Relaxed structures: BaCu2O2

In BaCu2O2, a fraction x of the Cu atoms was replaced by Ag. Every composition used one cell of 10 atoms with 4 of these sites, and the atoms and the lattice relaxed.

Ba2Cu3AgO4 (C2/m), relaxed in HSE06:
{"group": "C2/m", "cell": {"a": 11.559, "b": 5.703, "c": 5.934, "beta": 118.26}, "sites": [["Ag", "2c", 0, 0, 0.5], ["Ba", "4i", 0.1231, 0.5, 0.8721], ["Cu", "2a", 0, 0, 0], ["Cu", "4f", 0.25, 0.25, 0.5], ["O", "4i", 0.1244, 0, 0.895], ["O", "4i", 0.1362, 0.5, 0.403]]}

Ba2Cu3AgO4 (C2/m), relaxed in PBEsol:
{"group": "C2/m", "cell": {"a": 11.478, "b": 5.631, "c": 5.802, "beta": 118.19}, "sites": [["Ag", "2c", 0, 0, 0.5], ["Ba", "4i", 0.1228, 0.5, 0.8757], ["Cu", "2a", 0, 0, 0], ["Cu", "4f", 0.25, 0.25, 0.5], ["O", "4i", 0.1262, 0, 0.8986], ["O", "4i", 0.1354, 0.5, 0.3943]]}

BaCuAgO2 (C2/c), relaxed in HSE06:
{"group": "C2/c", "cell": {"a": 8.279, "b": 8.257, "c": 6.482, "beta": 126.94}, "sites": [["Ag", "4a", 0, 0, 0], ["Ba", "4e", 0, 0.377, 0.25], ["Cu", "4c", 0.25, 0.25, 0], ["O", "8f", 0.2445, 0.3568, 0.7498]]}

BaCuAgO2 (C2/c), relaxed in PBEsol:
{"group": "C2/c", "cell": {"a": 8.13, "b": 8.111, "c": 6.424, "beta": 126.74}, "sites": [["Ag", "4a", 0, 0, 0], ["Ba", "4e", 0, 0.3788, 0.25], ["Cu", "4c", 0.25, 0.25, 0], ["O", "8f", 0.2412, 0.3579, 0.7473]]}

BaCuAgO2 (C2/c), relaxed in r2SCAN+rVV10:
{"group": "C2/c", "cell": {"a": 8.129, "b": 8.093, "c": 6.453, "beta": 126.26}, "sites": [["Ag", "4a", 0, 0, 0], ["Ba", "4e", 0, 0.3797, 0.25], ["Cu", "4c", 0.25, 0.25, 0], ["O", "8f", 0.2406, 0.3563, 0.7465]]}

Ba2CuAg3O4 (C2/m), relaxed in HSE06:
{"group": "C2/m", "cell": {"a": 11.872, "b": 6.014, "c": 5.781, "beta": 117.49}, "sites": [["Ag", "2b", 0, 0.5, 0], ["Ag", "4e", 0.25, 0.25, 0], ["Ba", "4i", 0.1263, 0, 0.3791], ["Cu", "2d", 0, 0.5, 0.5], ["O", "4i", 0.1151, 0, 0.8746], ["O", "4i", 0.1253, 0.5, 0.4004]]}

BaAg2O2 (I41/amd), relaxed in HSE06:
{"group": "I4_1/amd", "origin": 2, "cell": {"a": 5.93, "c": 10.718}, "sites": [["Ag", "8c", 0, 0, 0], ["Ba", "4b", 0, 0.25, 0.375], ["O", "8e", 0, 0.25, 0.1353]]}
